Al2TaC2 (C2/m)

Al2TaC2 was built from Zr2TaC2 (C2/c) by replacing Zr by Al, then rearranging the Al and Ta atoms into a pattern of space group C2/m.

Our DFT code relaxed the cell in r2SCAN, with our DFT code's soft PAW datasets, plane waves to 500 eV, Gaussian smearing of 0.1 eV. That geometry also served for the hybrid HSE06 (our DFT code). A copy was also relaxed with PBEsol (our DFT code).

Computing times, on virtual CPUs of a shared AMD EPYC server
Method | k-points | One run
r2SCAN (our DFT code) | 7×7×6 | 54 s on 1 CPU
r2SCAN (VASP) | 7×7×6 | not given
PBEsol (our DFT code) | 7×7×6 | 26 s on 1 CPU
TASK (VASP) | 7×7×6 | not given
SCAN (GPAW) | 7×7×6 | not given
HSE06 (our DFT code) | 7×7×6 | 65 s on 4 CPUs
HSE12s (our DFT code) | 7×7×6 | 62 s on 4 CPUs
RPA@r2SCAN (VASP) | n/a | not given
One run is the wall time to compute the 10-atom cell from scratch, at fixed geometry with those k-points, plus any analysis of its bands, orbitals and charges, which differs between methods. The RPA's time for a cell covers about twenty starts of its program, on the primitive cell and several k-meshes, which count as one run.

The formation energy's elemental references include diamond-cubic C. HSE06 tends to make a metal's bands too wide and its moments too large, so a GGA is often nearer to measurement. The density of states is a broadened average over interpolated bands, and can be 20% or more from the value at the Fermi level itself.

data_Al2TaC2
_symmetry_space_group_name_H-M 'C2/m'
_symmetry_Int_Tables_number 12
_cell_length_a 5.314
_cell_length_b 8.894
_cell_length_c 5.231
_cell_angle_alpha 90
_cell_angle_beta 108.55
_cell_angle_gamma 90
loop_
_atom_site_label
_atom_site_fract_x
_atom_site_fract_y
_atom_site_fract_z
C1 0.2578 0.1649 0.244
Al1 0 0.3258 0
Ta1 0 0.172 0.5
Al2 0 0 0
Al3 0 0.5 0.5

Property | Method and value
Formation energy (eV/atom) | r2SCAN gives −0.034, PBEsol gives 0.031
Volume per atom (Å³) | r2SCAN gives 11.72, PBEsol gives 11.64
Bulk modulus (GPa) | PBEsol gives 188
Density of states within 0.4 eV of E_F (states/eV per atom) | r2SCAN gives 0.28, HSE06 gives 0.24, PBEsol gives 0.31
Shear modulus (GPa) | PBEsol gives 84
Debye temperature from elasticity (K) | PBEsol gives 494

It has no band gap in r2SCAN. It has none in HSE06 or HSE12s either.

At 0 K, PBEsol finds no imaginary vibration at the zone centre. In r2SCAN another ordering, of space group C2/c, lies 5 meV/atom lower. The RPA's numerical error is about 5 meV per atom in a crystal with a clear gap and 15 in one without, or at times three times that, so it doesn't resolve smaller differences. Between two structures, the frozen 4f shell of Ta can add up to 5 meV per atom for each 1% by which their volumes differ. In RPA@r2SCAN (VASP), at the r2SCAN geometry, this crystal's formation energy from the elements is −0.031 eV/atom, and another ordering, of space group C2/c, lies 2 meV/atom lower.